Relaxed structures: Cs5AuO2Se

In Cs5AuO2Se, a fraction x of the O atoms was replaced by S. Every composition used one cell of 9 atoms with 2 of these sites, and the atoms and the lattice relaxed.

Cs5AuO2Se (P4/mmm), relaxed in r2SCAN+D4 (our DFT code):
{"group": "P4/mmm", "cell": {"a": 5.876, "c": 9.679}, "sites": [["Au", "1b", 0, 0, 0.5], ["Cs", "1a", 0, 0, 0], ["Cs", "4i", 0, 0.5, 0.2589], ["O", "2g", 0, 0, 0.2932], ["Se", "1c", 0.5, 0.5, 0]]}

Cs5AuO2Se (P4/mmm), relaxed in LDA (SIESTA):
{"group": "P4/mmm", "cell": {"a": 5.671, "c": 9.434}, "sites": [["Au", "1b", 0, 0, 0.5], ["Cs", "1a", 0, 0, 0], ["Cs", "4i", 0, 0.5, 0.2569], ["O", "2g", 0, 0, 0.2894], ["Se", "1c", 0.5, 0.5, 0]]}

Cs5AuSOSe (P4mm), unstable to distortion according to a learned potential, relaxed in PBEsol (our DFT code):
{"group": "P4mm", "cell": {"a": 6.026, "c": 10.435}, "sites": [["Au", "1a", 0, 0, 0.5488], ["Cs", "1a", 0, 0, 0.9849], ["Cs", "2c", 0, 0.5, 0.2124], ["Cs", "2c", 0, 0.5, 0.7413], ["O", "1a", 0, 0, 0.741], ["S", "1a", 0, 0, 0.3325], ["Se", "1b", 0.5, 0.5, 0.9855]]}

Cs5AuSOSe (P4mm), unstable to distortion according to a learned potential, relaxed in r2SCAN+D4 (our DFT code):
{"group": "P4mm", "cell": {"a": 6.084, "c": 10.581}, "sites": [["Au", "1a", 0, 0, 0.5494], ["Cs", "1a", 0, 0, 0.9838], ["Cs", "2c", 0, 0.5, 0.2136], ["Cs", "2c", 0, 0.5, 0.7398], ["O", "1a", 0, 0, 0.7397], ["S", "1a", 0, 0, 0.3347], ["Se", "1b", 0.5, 0.5, 0.9857]]}

Cs5AuSOSe (P4mm), unstable to distortion according to a learned potential, relaxed in LDA (SIESTA):
{"group": "P4mm", "cell": {"a": 5.847, "c": 10.344}, "sites": [["Au", "1a", 0, 0, 0.5513], ["Cs", "1a", 0, 0, 0.9869], ["Cs", "2c", 0, 0.5, 0.2078], ["Cs", "2c", 0, 0.5, 0.742], ["O", "1a", 0, 0, 0.745], ["S", "1a", 0, 0, 0.3336], ["Se", "1b", 0.5, 0.5, 0.9836]]}

Cs5AuS2Se (P4/mmm), unstable to distortion according to a learned potential, relaxed in PBEsol (our DFT code):
{"group": "P4/mmm", "cell": {"a": 6.437, "c": 10.892}, "sites": [["Au", "1b", 0, 0, 0.5], ["Cs", "1a", 0, 0, 0], ["Cs", "4i", 0, 0.5, 0.2232], ["S", "2g", 0, 0, 0.2911], ["Se", "1c", 0.5, 0.5, 0]]}

Cs5AuS2Se (P4/mmm), unstable to distortion according to a learned potential, relaxed in r2SCAN+D4 (our DFT code):
{"group": "P4/mmm", "cell": {"a": 6.514, "c": 11.019}, "sites": [["Au", "1b", 0, 0, 0.5], ["Cs", "1a", 0, 0, 0], ["Cs", "4i", 0, 0.5, 0.2252], ["S", "2g", 0, 0, 0.2923], ["Se", "1c", 0.5, 0.5, 0]]}

Cs5AuS2Se (P4/mmm), unstable to distortion according to a learned potential, relaxed in LDA (SIESTA):
{"group": "P4/mmm", "cell": {"a": 6.254, "c": 10.814}, "sites": [["Au", "1b", 0, 0, 0.5], ["Cs", "1a", 0, 0, 0], ["Cs", "4i", 0, 0.5, 0.216], ["S", "2g", 0, 0, 0.2897], ["Se", "1c", 0.5, 0.5, 0]]}
